Relaxed structures: PtAuSn4

Films of PtAuSn4 with (101) faces were cut to different thicknesses. Each has the bulk's composition, and bare surfaces. Indices refer to the conventional cell of the ordered crystal (P4/mmm). On the cubic axes of the simpler crystal in which Pt and Au aren't told apart, (101) is of the type {111}. The in-plane lattice was held at the bulk's, and all atoms relaxed.

PtAuSn4 (P4/mmm), relaxed in PBEsol (VASP):
{"group": "P4/mmm", "cell": {"a": 4.635, "c": 6.593}, "sites": [["Au", "1d", 0.5, 0.5, 0.5], ["Pt", "1a", 0, 0, 0], ["Sn", "4i", 0, 0.5, 0.2425]]}

The (101) surface of PtAuSn4 (P4/mmm), 3.8 Å film, relaxed in r2SCAN (VASP):
6
Lattice="8.1116 0 0 0 4.6617 0 0 0 14.9521" pbc="T T F"
Sn 4.205 2.331 6.527
Sn 8.037 0 6.684
Pt 5.428 0 7.476
Au 1.372 2.331 7.476
Sn 2.819 0 8.268
Sn 6.651 2.331 8.426

The (101) surface of PtAuSn4 (P4/mmm), 3.8 Å film, relaxed in PBEsol (VASP):
6
Lattice="8.0595 0 0 0 4.6351 0 0 0 14.9521" pbc="T T F"
Sn 4.164 2.318 6.546
Sn 7.993 0 6.685
Pt 5.393 0 7.476
Au 1.363 2.318 7.476
Sn 2.793 0 8.267
Sn 6.622 2.318 8.406

The (101) surface of PtAuSn4 (P4/mmm), 7.6 Å film, relaxed in r2SCAN (VASP):
12
Lattice="8.1116 0 0 0 4.6617 0 0 0 18.7437" pbc="T T F"
Sn 8.046 0 6.491
Sn 4.176 2.331 6.496
Au 1.361 2.331 7.6
Pt 5.447 0 7.695
Sn 2.782 0 8.293
Sn 6.741 2.331 8.27
Sn 5.39 0 10.45
Sn 1.431 2.331 10.474
Pt 2.725 0 11.049
Au 6.811 2.331 11.144
Sn 3.997 2.331 12.248
Sn 0.127 0 12.253

The (101) surface of PtAuSn4 (P4/mmm), 7.6 Å film, relaxed in PBEsol (VASP):
12
Lattice="8.0595 0 0 0 4.6351 0 0 0 18.7437" pbc="T T F"
Sn 8.004 0 6.512
Sn 4.167 2.318 6.521
Au 1.366 2.318 7.57
Pt 5.427 0 7.697
Sn 2.77 0 8.303
Sn 6.716 2.318 8.312
Sn 5.35 0 10.441
Sn 1.404 2.318 10.431
Pt 2.693 0 11.046
Au 6.754 2.318 11.174
Sn 0.116 0 12.232
Sn 3.953 2.318 12.222

The (101) surface of PtAuSn4 (P4/mmm), 11.4 Å film, relaxed in r2SCAN (VASP):
18
Lattice="8.1116 0 0 0 4.6617 0 0 0 22.5353" pbc="T T F"
Sn 8.024 0 6.451
Sn 4.198 2.331 6.526
Au 1.356 2.331 7.528
Pt 5.447 0 7.653
Sn 6.763 2.331 8.345
Sn 2.769 0 8.362
Sn 5.391 0 10.355
Sn 1.452 2.331 10.378
Pt 2.744 0 11.268
Au 6.8 2.331 11.268
Sn 0.098 0 12.18
Sn 4.037 2.331 12.158
Sn 2.72 0 14.173
Sn 6.838 2.331 14.191
Pt 0.042 0 14.882
Au 4.133 2.331 15.007
Sn 1.291 2.331 16.009
Sn 5.576 0 16.084

The (101) surface of PtAuSn4 (P4/mmm), 11.4 Å film, relaxed in PBEsol (VASP):
18
Lattice="8.0595 0 0 0 4.6351 0 0 0 22.5353" pbc="T T F"
Sn 7.976 0 6.489
Sn 4.164 2.318 6.561
Au 1.35 2.318 7.519
Pt 5.411 0 7.656
Sn 2.749 0 8.386
Sn 6.723 2.318 8.376
Sn 5.357 0 10.357
Sn 1.441 2.318 10.369
Pt 2.727 0 11.268
Au 6.757 2.318 11.268
Sn 0.096 0 12.179
Sn 4.013 2.318 12.166
Sn 2.705 0 14.149
Sn 6.79 2.318 14.159
Pt 0.043 0 14.879
Au 4.103 2.318 15.016
Sn 5.537 0 16.046
Sn 1.29 2.318 15.974

The (101) surface of PtAuSn4 (P4/mmm), 15.2 Å film, relaxed in r2SCAN (VASP):
24
Lattice="8.1116 0 0 0 4.6617 0 0 0 26.3269" pbc="T T F"
Sn 8.053 0 6.409
Sn 4.237 2.331 6.493
Au 1.413 2.331 7.509
Pt 5.499 0 7.638
Sn 2.815 0 8.347
Sn 6.815 2.331 8.31
Sn 5.394 0 10.34
Sn 1.493 2.331 10.364
Au 6.841 2.331 11.173
Pt 2.754 0 11.254
Sn 0.1 0 12.235
Sn 4.086 2.331 12.225
Sn 2.705 0 14.092
Sn 6.831 2.331 14.102
Pt 0.052 0 15.073
Au 4.076 2.331 15.154
Sn 5.523 0 15.987
Sn 1.313 2.331 15.963
Sn 8.102 0 17.979
Sn 4.102 2.331 18.017
Pt 5.418 0 18.689
Au 1.392 2.331 18.818
Sn 6.68 2.331 19.834
Sn 2.864 0 19.918

The (101) surface of PtAuSn4 (P4/mmm), 15.2 Å film, relaxed in PBEsol (VASP):
24
Lattice="8.0595 0 0 0 4.6351 0 0 0 26.3269" pbc="T T F"
Sn 8.02 0 6.463
Sn 4.222 2.318 6.552
Au 1.418 2.318 7.499
Pt 5.48 0 7.661
Sn 2.802 0 8.379
Sn 6.789 2.318 8.372
Sn 5.358 0 10.362
Sn 1.466 2.318 10.353
Pt 2.719 0 11.246
Au 6.786 2.318 11.215
Sn 4.045 2.318 12.222
Sn 0.096 0 12.251
Sn 2.691 0 14.076
Sn 6.802 2.318 14.105
Pt 0.068 0 15.08
Au 4.06 2.318 15.112
Sn 5.489 0 15.965
Sn 1.321 2.318 15.974
Sn 8.045 0 17.948
Sn 4.058 2.318 17.955
Pt 5.367 0 18.665
Au 1.369 2.318 18.828
Sn 6.625 2.318 19.775
Sn 2.827 0 19.863
